Relaxed structures: SrPt2GeSi

Superlattices of SrPt2GeSi and SrPt2SnSi were built with (100) interfaces. Each has n planes of Ge and then n of Sn, and n was varied. Indices refer to the conventional cell of the ordered crystal (P4/nmm). Each stands free: its atoms and lattice relaxed, so the two kinds of layer share one in-plane lattice. The two pure crystals are given unstrained, in the same structure.

SrPt2GeSi (P4/nmm), unstable to distortion according to a learned potential, relaxed in PBEsol (GPAW):
{"group": "P4/nmm", "origin": 2, "cell": {"a": 4.331, "c": 9.971}, "sites": [["Ge", "2b", 0.25, 0.75, 0.5], ["Pt", "2a", 0.25, 0.75, 0], ["Pt", "2c", 0.25, 0.25, 0.3647], ["Si", "2c", 0.25, 0.25, 0.1218], ["Sr", "2c", 0.25, 0.25, 0.7482]]}

Sr2Pt4SnGeSi2 (P-4m2), 1 + 1 superlattice, unstable to distortion according to a learned potential, relaxed in PBEsol (GPAW):
{"group": "P-4m2", "cell": {"a": 4.355, "c": 10.257}, "sites": [["Ge", "1c", 0.5, 0.5, 0.5], ["Pt", "1a", 0, 0, 0], ["Pt", "1b", 0.5, 0.5, 0], ["Pt", "2g", 0, 0.5, 0.6504], ["Si", "2g", 0, 0.5, 0.8836], ["Sn", "1d", 0, 0, 0.5], ["Sr", "2g", 0, 0.5, 0.2434]]}

Sr2Pt4SnGeSi2 (P21/m), 2 + 2 superlattice, relaxed in PBEsol (GPAW):
{"group": "P2_1/m", "cell": {"a": 8.831, "b": 4.35, "c": 10.129, "beta": 90.68}, "sites": [["Ge", "2e", 0.1279, 0.75, 0.5005], ["Pt", "2e", 0.1147, 0.25, 0.3628], ["Pt", "2e", 0.1189, 0.75, 0.0047], ["Pt", "2e", 0.3432, 0.25, 0.9991], ["Pt", "2e", 0.3723, 0.75, 0.6588], ["Si", "2e", 0.1148, 0.25, 0.1264], ["Si", "2e", 0.3873, 0.75, 0.8968], ["Sn", "2e", 0.3749, 0.25, 0.4996], ["Sr", "2e", 0.1245, 0.25, 0.7501], ["Sr", "2e", 0.3742, 0.75, 0.2385]]}

SrPt2SnSi (P4/nmm), unstable to distortion according to a learned potential, relaxed in PBEsol (GPAW):
{"group": "P4/nmm", "origin": 2, "cell": {"a": 4.4, "c": 10.39}, "sites": [["Pt", "2a", 0.25, 0.75, 0], ["Pt", "2c", 0.25, 0.25, 0.3415], ["Si", "2c", 0.25, 0.25, 0.1122], ["Sn", "2b", 0.25, 0.75, 0.5], ["Sr", "2c", 0.25, 0.25, 0.763]]}
